Relaxed structures: Ga4As3Sb

In Ga4As3Sb, one As atom in 12 (site 2 of 3) was replaced by Si or Te. All runs used one cell of 32 atoms, in which the atoms and the lattice relaxed.

Si substituting for As (site 2 of 3) in Ga4As3Sb (R3m), 1 in 12, relaxed in r2SCAN (VASP):
{"group": "R3m", "cell": {"a": 8.151, "c": 40.283}, "sites": [["As", "3a", 0, 0, 0.0656], ["As", "3a", 0, 0, 0.5594], ["As", "9b", 0.0027, 0.5014, 0.813], ["As", "9b", 0.1673, 0.3347, 0.3986], ["As", "9b", 0.1674, 0.3347, 0.8926], ["Ga", "3a", 0, 0, 0.0053], ["Ga", "3a", 0, 0, 0.2456], ["Ga", "3a", 0, 0, 0.4978], ["Ga", "3a", 0, 0, 0.7537], ["Ga", "9b", 0.0007, 0.5003, 0.0052], ["Ga", "9b", 0.0107, 0.5053, 0.4976], ["Ga", "9b", 0.1672, 0.3344, 0.5787], ["Ga", "9b", 0.1675, 0.3349, 0.0855], ["Sb", "3a", 0, 0, 0.3115], ["Sb", "9b", 0.0001, 0.5001, 0.3116], ["Si", "3a", 0, 0, 0.8126]]}

Si substituting for As (site 2 of 3) in Ga4As3Sb (R3m), 1 in 12, relaxed in PBEsol (VASP):
{"group": "R3m", "cell": {"a": 8.134, "c": 40.204}, "sites": [["As", "3a", 0, 0, 0.0657], ["As", "3a", 0, 0, 0.5594], ["As", "9b", 0.003, 0.5015, 0.8131], ["As", "9b", 0.1674, 0.3348, 0.8926], ["As", "9b", 0.1675, 0.3349, 0.3986], ["Ga", "3a", 0, 0, 0.0053], ["Ga", "3a", 0, 0, 0.2457], ["Ga", "3a", 0, 0, 0.4978], ["Ga", "3a", 0, 0, 0.7537], ["Ga", "9b", 0.0007, 0.5004, 0.0052], ["Ga", "9b", 0.0107, 0.5053, 0.4976], ["Ga", "9b", 0.1673, 0.3345, 0.5787], ["Ga", "9b", 0.1675, 0.335, 0.0855], ["Sb", "3a", 0, 0, 0.3114], ["Sb", "9b", 0.0001, 0.5, 0.3115], ["Si", "3a", 0, 0, 0.8127]]}

Te substituting for As (site 2 of 3) in Ga4As3Sb (R3m), 1 in 12, relaxed in r2SCAN (VASP):
{"group": "R3m", "cell": {"a": 8.292, "c": 40.217}, "sites": [["As", "3a", 0, 0, 0.4394], ["As", "3a", 0, 0, 0.9354], ["As", "9b", 0.0012, 0.5006, 0.4387], ["As", "9b", 0.0024, 0.5012, 0.1878], ["As", "9b", 0.1686, 0.3372, 0.2687], ["Ga", "3a", 0, 0, 0.2549], ["Ga", "3a", 0, 0, 0.5006], ["Ga", "3a", 0, 0, 0.753], ["Ga", "3a", 0, 0, 0.9966], ["Ga", "9b", 0.0257, 0.5128, 0.4994], ["Ga", "9b", 0.1669, 0.3339, 0.3299], ["Ga", "9b", 0.1674, 0.3349, 0.0871], ["Ga", "9b", 0.168, 0.336, 0.5828], ["Sb", "3a", 0, 0, 0.6873], ["Sb", "9b", 0.1667, 0.3334, 0.0208], ["Te", "3a", 0, 0, 0.1874]]}

Te substituting for As (site 2 of 3) in Ga4As3Sb (R3m), 1 in 12, relaxed in PBEsol (VASP):
{"group": "R3m", "cell": {"a": 8.274, "c": 40.125}, "sites": [["As", "3a", 0, 0, 0.0646], ["As", "3a", 0, 0, 0.5607], ["As", "9b", 0.0041, 0.502, 0.0646], ["As", "9b", 0.1672, 0.3344, 0.8948], ["As", "9b", 0.1681, 0.3362, 0.1455], ["Ga", "3a", 0, 0, 0.0033], ["Ga", "3a", 0, 0, 0.2471], ["Ga", "3a", 0, 0, 0.4996], ["Ga", "3a", 0, 0, 0.7452], ["Ga", "9b", 0.0004, 0.5002, 0.0034], ["Ga", "9b", 0.0015, 0.5008, 0.2463], ["Ga", "9b", 0.0027, 0.5013, 0.7504], ["Ga", "9b", 0.1794, 0.3588, 0.834], ["Sb", "3a", 0, 0, 0.3126], ["Sb", "9b", 0.0001, 0.5001, 0.3124], ["Te", "3a", 0, 0, 0.8126]]}
